Computed properties of Sc6MgZnO2 (Fm-3m)

This crystal was modelled from Sc3ZnO (Pm-3m) by replacing 50% of the Zn by Mg in an ordered pattern.

Our DFT code relaxed the cell in r2SCAN, with our DFT code's soft PAW datasets, plane waves to 500 eV, Gaussian smearing of 0.1 eV. A copy was also relaxed with the hybrid HSE06 (our DFT code) and PBEsol (our DFT code).

Computing times, on virtual CPUs of a shared AMD EPYC server
Method | k-points | One run
r2SCAN (our DFT code) | 7×7×7 | 35 s on 1 CPU
r2SCAN (VASP) | 7×7×7 | not given
PBEsol (our DFT code) | 7×7×7 | 19 s on 1 CPU
MS0 (VASP) | 7×7×7 | not given
r2SCAN+D3(BJ) (our DFT code) | 7×7×7 | 19 s on 1 CPU
HSE06 (our DFT code) | 7×7×7 | 59 s on 8 CPUs
One run is the wall time to compute the 10-atom cell from scratch, at fixed geometry with those k-points, plus any analysis of its bands, orbitals and charges, which differs between methods.

HSE06 tends to make a metal's bands too wide and its moments too large, so a GGA is often nearer to measurement. The density of states is a broadened average over interpolated bands, and can be 20% or more from the value at the Fermi level itself.

The crystal is cubic (Fm-3m). Its primitive cell in extended XYZ format, in Å:
10
Lattice="4.4127 0 4.4127 0 4.4127 4.4127 -4.4127 0 4.4127" pbc="T T T"
O -2.206 2.206 6.619
O 2.206 2.206 6.619
Sc 0 2.206 2.206
Sc 0 2.206 6.619
Sc 2.206 0 2.206
Sc -2.206 0 2.206
Sc -2.206 2.206 4.413
Sc 2.206 2.206 4.413
Mg 0 0 0
Zn 0 0 4.413

Property | r2SCAN | HSE06 | PBEsol
Formation energy (eV/atom) | −1.431 | −1.345 | −1.376
Volume per atom (Å³) | 17.18 | 17.21 | 16.77
Bulk modulus (GPa) | 99 | 98 | 100
Density of states within 0.4 eV of E_F (states/eV per atom) | 0.50 | 0.39 | 0.60
Shear modulus (GPa) | 75 | 77 | 74
Debye temperature from elasticity (K) | 569 | 573 | 562

It has no band gap in r2SCAN, and the states at the Fermi level are mainly Sc d. It has none in HSE06 either. The machine-learned potential SevenNet-l3i5 disagrees on the shear modulus, giving 37 GPa. LDA in the program GPAW has no result, as it didn't converge within the allowed steps.

At 0 K, PBEsol finds no imaginary vibration at the zone centre. Its r2SCAN energy of mixing from Sc3ZnO and Sc3MgO in the Pm-3m structure is +11 meV/atom.